Orthorhombic BeSiAs2 from first principles

BeSiAs2 was modelled from BeSiN2 (Pna21) by replacing N by As.

Method
The geometry is from HSE06 (our DFT code, 420 eV cutoff) under symmetry constraints. Single-point runs followed with TASK (VASP). Values from r2SCAN (our DFT code) and the machine-learned potential SevenNet-0 follow a separate relaxation.

Computing times, on virtual CPUs of a shared AMD EPYC server
Method | k-points | One run
HSE06 (our DFT code) | 4×4×5 | 91 s on 4 CPUs
r2SCAN (our DFT code) | 4×4×5 | 2 min on 1 CPU
TASK (VASP) | 4×4×5 | not given
GLLB-SC (GPAW) | 4×4×5 | not given
HISS (our DFT code) | 3×3×3 | 91 s on 2 CPUs
SevenNet-0 | n/a | under 1 s on 1 CPU
One run is the wall time to compute the 16-atom cell from scratch, at fixed geometry with those k-points, plus any analysis of its bands, orbitals and charges, which differs between methods. Semilocal runs correct the energies, forces and stresses of HISS (our DFT code) for a coarse k-mesh, and a single run's time leaves them out.

TASK is a meta-GGA for band gaps, whose exchange depends strongly on the kinetic energy density, with LDA correlation.

Properties
Property | Method and value
Band gap (eV) | HSE06 gives 1.53, r2SCAN gives 1.22, TASK gives 1.68
Formation energy (eV/atom) | HSE06 gives −0.297, r2SCAN gives −0.289, SevenNet-0 gives −0.226
Volume per atom (Å³) | HSE06 gives 18.86, r2SCAN gives 18.94, SevenNet-0 gives 19.34
Bulk modulus (GPa) | SevenNet-0 gives 68
Harmonic-mean electron mass (m_e) | r2SCAN gives 0.338, TASK gives 0.338
Harmonic-mean hole mass (m_e) | r2SCAN gives 0.29, TASK gives 0.31
Shear modulus (GPa) | SevenNet-0 gives 23

In HSE06 the gap is indirect. The hybrid HISS in our DFT code disagrees on the shear modulus, giving 68 GPa. PBEsol in our DFT code disagrees on the shear modulus, giving 58 GPa.

Stability
At 0 K, HSE06 finds no imaginary vibration at the zone centre.

Structure
data_BeSiAs2
_symmetry_space_group_name_H-M 'Pna21'
_symmetry_Int_Tables_number 33
_cell_length_a 6.488
_cell_length_b 7.504
_cell_length_c 6.196
_cell_angle_alpha 90
_cell_angle_beta 90
_cell_angle_gamma 90
loop_
_atom_site_label
_atom_site_fract_x
_atom_site_fract_y
_atom_site_fract_z
Be1 0.0859 0.1245 0.0011
As1 0.0786 0.1158 0.3661
As2 0.087 0.6344 0.384
Si1 0.0819 0.6256 0.0009

Be has 4 As at 2.24 to 2.26 Å; Si has 4 As at 2.35 to 2.37 Å.